Crystal record: Li2AgPSe2S2 (Fmm2)

Li2AgPSe2S2 was derived from Li2AgAsS4 (I-42m) by replacing As by P, then replacing 50% of the S by Se in an ordered pattern.

How was it computed?
Structure relaxed by r2SCAN in our DFT code. Also run on that structure: the hybrid HSE06 (our DFT code). Relaxed separately: PBEsol (our DFT code).

Computing times, on virtual CPUs of a shared AMD EPYC server
Method | k-points | One run
r2SCAN (our DFT code) | 6×6×6 | 2 min on 1 CPU
PBEsol (our DFT code) | 6×6×6 | 59 s on 1 CPU
r2SCAN+D4 (our DFT code) | 6×6×6 | 54 s on 1 CPU
ωB97X (VASP) | 4×4×4 | not given
HSE06 (our DFT code) | 4×4×4 | 58 s on 2 CPUs
One run is the wall time to compute the 8-atom cell from scratch, at fixed geometry with those k-points, plus any analysis of its bands, orbitals and charges, which differs between methods.

The formation energy's elemental references include orthorhombic P and the S8 molecule.

Where are the atoms?
data_Li2AgPSe2S2
_symmetry_space_group_name_H-M 'Fmm2'
_symmetry_Int_Tables_number 42
_cell_length_a 8.091
_cell_length_b 8.198
_cell_length_c 10.381
_cell_angle_alpha 90
_cell_angle_beta 90
_cell_angle_gamma 90
loop_
_atom_site_label
_atom_site_fract_x
_atom_site_fract_y
_atom_site_fract_z
Li1 0.25 0.25 0.2392
Se1 0 0.2177 0.3802
S1 0.2939 0 0.1228
P1 0 0 0.5066
Ag1 0 0 0.0089

What does the calculation predict?
Band gap (eV): r2SCAN gives 2.06, HSE06 gives 2.77, PBEsol gives 1.55
Formation energy (eV/atom): r2SCAN gives −0.736, PBEsol gives −0.611
Volume per atom (Å³): r2SCAN gives 21.52, PBEsol gives 20.88
Mean static permittivity: r2SCAN gives 8.3, PBEsol gives 8.7

In r2SCAN the gap is indirect; the valence edge is mainly Se p, S p and Ag d. ωB97X typically makes a semiconductor's gap 4.2 eV too wide. The hybrid ωB97X in the program VASP disagrees on the band gap, giving 7.42 eV. The cohesive energies that follow leave out zero-point motion and spin-orbit coupling. Auxiliary-field quantum Monte Carlo (AFQMC, in our DFT code with VASP) gives a cohesive energy of 3.35 ± 0.07 eV/atom at the r2SCAN geometry, while PBEsol gives 3.49, r2SCAN gives 3.27, Hartree-Fock gives 1.87 and the RPA on Hartree-Fock's orbitals gives 2.98.

What is known of its stability?
At 0 K, r2SCAN finds no imaginary vibration at the zone centre. Its r2SCAN energy of mixing from Li2AgPS4 and Li2AgPSe4 in the I-42m structure is +5 meV/atom.